Crystal record: Mg3TlNiO6 (R-3c)

The starting structure is that of Ca3ScCoO6 (R-3c), with Co replaced by Ni, Sc replaced by Tl, and Ca replaced by Mg.

VASP relaxed the atoms and the lattice in PBE+U, with PBE PAW potentials (O, Mg, Ni_pv, Tl_d), a 520 eV cutoff, Gaussian smearing of 0.05 eV, U = 6.2 eV on Ni d and 4×4×4 k-points along the computed cell's own vectors. r2SCAN was run once at that geometry, with no U, from the same starting spins. The spins are collinear and spin–orbit coupling is left out, so no moment has an orbital part. An atom's moment is the part within a sphere round it, so the atoms' moments needn't add up to the cell's. In a test, such moments on V to Ni lay typically 0.2 to 0.4 μB from measured ordered moments. In a test, a search of spin orders like the one below ended with antiparallel spins for three in four known antiferromagnets, and with parallel ones for seven in eight ferromagnets.

Computing times, on virtual CPUs of a shared server
Method | k-points | Work | Runs | Total CPU time
PBE+U (VASP) | 4×4×4 | 1 cell of 22 atoms, relaxed | 10 | 3.7 h
r2SCAN (VASP) | 4×4×4 | 1 cell of 22 atoms, fixed geometry | 1 | 34 min
A total includes any relaxation, mostly from another method's geometry, and further runs for band edges, spin states, other properties or references, whose cells and meshes can differ.

A machine-learned potential finds that the relaxed structure, once disturbed, distorts and gains about 125 meV per atom or more. In a metal, r2SCAN tends to overstate moments. The PBE+U formation energy is against the pure elements, each relaxed by the same method but with no U on Ni. It includes the fitted corrections of Wang et al. (2021) that the Materials Project uses: −0.687 eV for each O and −2.541 eV for each Ni. In a test on known compounds, such values lay typically 0.05 eV per atom from measured enthalpies, and over 0.18 in one case of ten. It doesn't show whether the crystal is stable against other compounds.

The crystal is trigonal, R-3c (No. 167, hexagonal axes), with a = 8.963 Å, c = 10.698 Å. These and the sites are of the conventional cell, and the computed one has 22 atoms.

Element | Site | Position | Spin moment in PBE+U (μB) | Spin moment in r2SCAN (μB)
O | 36f | 0.2104, 0.1478, 0.1027 | −0.07 | −0.01
Mg | 18e | 0, 0.6654, 1/4 | 0.00 | 0.00
Ni | 6b | 0, 0, 0 | 1.45 | 1.02
Tl | 6a | 0, 0, 1/4 | 0.00 | 0.00

Net spin moment of the 22-atom cell: PBE+U gives 2.00 μB, r2SCAN gives 1.98 μB
Formation energy: PBE+U gives −1.826 eV/atom
Volume: PBE+U gives 11.28 Å³ per atom

In PBE+U the state given has parallel spins, and no gap or one of under 0.1 eV. Its spins started with sizes of 3 μB on Ni. The crystal was first relaxed from a start with parallel spins, and one other pattern of signs was then tried at that geometry. The first state is the one given. The other had antiparallel spins that cancel, and lay 2 meV per atom of Ni above it. So small a difference leaves the true order open. The relaxation kept the symmetry of the atoms and their starting spins. Any distortions of under 0.02 Å were then averaged out.